EuGe6C8 (Imm2)

The starting structure is that of SrSi6N8 (Imm2), with Sr replaced by Eu, N replaced by C, and Si replaced by Ge.

VASP relaxed the atoms and the lattice in PBE+U, with PBE PAW potentials (C, Ge_d, Eu), a 520 eV cutoff, Gaussian smearing of 0.1 eV, U = 6 eV on Eu f and 6×6×6 k-points along the computed cell's own vectors. The spins are collinear and spin–orbit coupling is left out, so no moment has an orbital part. An atom's moment is the part within a sphere round it, so the atoms' moments needn't add up to the cell's.

Computing times, on virtual CPUs of a shared Intel Xeon server
Method | k-points | Work | Runs | Total CPU time
PBE+U (VASP) | 6×6×6 | 1 cell of 15 atoms, relaxed | 4 | 16 h
A total includes any relaxation, mostly from another method's geometry, and further runs for band edges, spin states, other properties or references, whose cells and meshes can differ.

The atoms moved far, or the cell changed much in shape, as it relaxed. So its bonds may not be those of the starting structure. The PBE+U formation energy is against the pure elements, each relaxed by the same method, and has no fitted corrections. In a test on known compounds, such values lay typically 0.05 eV per atom from measured enthalpies, and over 0.18 in one case of ten.

Net spin moment of the 15-atom cell: PBE+U gives 6.93 μB
Formation energy: PBE+U gives 0.667 eV/atom
Volume: PBE+U gives 14.16 Å³ per atom

In PBE+U the state given has parallel spins, and no gap or one of under 0.1 eV. Its spins started with sizes of 7 μB on Eu. The crystal was relaxed from a start with parallel spins. No other order was tried, so the true one is left open. The relaxation kept the symmetry of the atoms and their starting spins. Any distortions of under 0.02 Å were then averaged out.

As the formation energy is positive, the crystal is unstable against its elements in this method.

The crystal is orthorhombic, Imm2 (No. 44), with a = 7.222 Å, b = 10.542 Å, c = 5.579 Å. These and the sites are of the conventional cell, and the computed one has 15 atoms.

Element | Site | Position | Spin moment in PBE+U (μB)
C | 4c | 0.4090, 0, 0.8143 | 0.00
C | 8e | 0.2248, 0.1821, 0.2036 | −0.01
C | 4d | 0, 0.0721, 0.7080 | 0.00
Ge | 8e | 0.2806, 0.3397, 0.3549 | 0.00
Ge | 4d | 0, 0.1116, 0.3431 | 0.00
Eu | 2b | 1/2, 0, 0.3104 | 6.68